Crystal record: BaSe2S (Cc)

The starting structure is a calculated one from the Alexandria database (agm005793752).

How was it computed?
The geometry is from PBEsol (our DFT code, 420 eV cutoff) under symmetry constraints. Single-point runs followed with the hybrid HSE06 (PySCF) and the hybrid DD-PBE0+SOC (our DFT code).

Computing times, on virtual CPUs of a shared AMD EPYC server
Method | k-points | One run
PBEsol (our DFT code) | 5×5×3 | 46 s on 1 CPU
r2SCAN (VASP) | 5×5×3 | not given
DD-PBE0+SOC (our DFT code) | 3×3×2 | 4.1 min on 2 CPUs
HSE06 (PySCF) | 3×3×2 | not given
RPA@r2SCAN (VASP) | n/a | not given
One run is the wall time to compute the 8-atom cell from scratch, at fixed geometry with those k-points, plus any analysis of its bands, orbitals and charges, which differs between methods. One run of DD-PBE0+SOC (our DFT code) leaves out the run for its permittivity. The RPA's time for a cell covers about twenty starts of its program, on the primitive cell and several k-meshes, which count as one run.

The HSE06 k-mesh misses a band edge, which was reached by a step of 0.15 eV along the PBEsol bands. The formation energy's elemental references include the S8 molecule. DD-PBE0 is a dielectric-dependent global hybrid on PBE, whose share of exact exchange is 1/ε∞. By the cell's electronic permittivity in r2SCAN, 1/ε∞ is 14.4%.

Where are the atoms?
The crystal is monoclinic (Cc). Its primitive cell in extended XYZ format, in Å:
8
Lattice="5.4298 -2.9727 -0.1007 5.4298 2.9727 -0.1007 -2.0064 0 7.6392" pbc="T T T"
S 7.371 0.947 3.109
S 6.368 -0.947 6.929
Se 3.723 -0.838 2.409
Se 2.72 0.838 6.229
Se 6.098 0.85 1.119
Se 5.095 -0.85 4.938
Ba 3.438 -2.083 7.493
Ba 4.441 2.083 3.673

What is known of its stability?
At 0 K, PBEsol finds no imaginary vibration at the zone centre. The RPA's numerical error is about 5 meV per atom in a crystal with a clear gap and 15 in one without, or at times three times that, so it doesn't resolve smaller differences. In RPA@r2SCAN (VASP), at the PBEsol geometry and so with some strain energy, this crystal's formation energy from the elements is −1.121 eV/atom.

What does the calculation predict?
Property | Method and value
Band gap (eV) | PBEsol gives 1.70, HSE06 gives 2.55, DD-PBE0+SOC gives 2.62
Formation energy (eV/atom) | PBEsol gives −0.991
Volume per atom (Å³) | PBEsol gives 30.68
Mean static permittivity | PBEsol gives 19.7

In PBEsol the gap is indirect; the valence edge is mainly Se p and S p; the conduction edge is mainly Se p and S p. r2SCAN in the program VASP disagrees on the volume per atom, giving 33.92 Å³. LDA in the program GPAW has no result, as its relaxation didn't settle in 14 steps. The hybrid HSE06 in our DFT code has no result, as it relaxes the crystal to another structure.